Relaxed structures: Zn2Sc3AlO8

Biaxial strain was applied to Zn2Sc3AlO8 in the (0001) plane. Positive strain is tensile. Indices refer to the conventional cell of the ordered crystal (R-3m). On the cubic axes of the simpler crystal in which Al and Sc aren't told apart, (0001) is of the type {111}. The atoms and the rest of the lattice relaxed, so that the only stress is the imposed one.

Zn2Sc3AlO8 (R-3m), -1% biaxial strain in the (0001) plane, relaxed in PBEsol (VASP):
{"group": "R-3m", "cell": {"a": 6.039, "c": 14.729}, "sites": [["Al", "3b", 0, 0, 0.5], ["O", "6c", 0, 0, 0.2591], ["O", "18h", 0.0343, 0.5172, 0.2467], ["Sc", "9e", 0, 0.5, 0], ["Zn", "6c", 0, 0, 0.1262]]}

Zn2Sc3AlO8 (R-3m), +1% biaxial strain in the (0001) plane, relaxed in PBEsol (VASP):
{"group": "R-3m", "cell": {"a": 6.162, "c": 14.532}, "sites": [["Al", "3b", 0, 0, 0.5], ["O", "6c", 0, 0, 0.2592], ["O", "18h", 0.0356, 0.5178, 0.2471], ["Sc", "9e", 0, 0.5, 0], ["Zn", "6c", 0, 0, 0.1246]]}

Zn2Sc3AlO8 (R-3m), +2% biaxial strain in the (0001) plane, relaxed in PBEsol (VASP):
{"group": "R-3m", "cell": {"a": 6.223, "c": 14.436}, "sites": [["Al", "3b", 0, 0, 0.5], ["O", "6c", 0, 0, 0.2593], ["O", "18h", 0.0364, 0.5182, 0.2474], ["Sc", "9e", 0, 0.5, 0], ["Zn", "6c", 0, 0, 0.124]]}

Zn2Sc3AlO8 (R-3m), +2% biaxial strain in the (0001) plane, other dimensions held, relaxed in PBEsol (VASP):
{"group": "R-3m", "cell": {"a": 6.223, "c": 14.629}, "sites": [["Al", "3b", 0, 0, 0.5], ["O", "6c", 0, 0, 0.2597], ["O", "18h", 0.0368, 0.5184, 0.2474], ["Sc", "9e", 0, 0.5, 0], ["Zn", "6c", 0, 0, 0.1252]]}
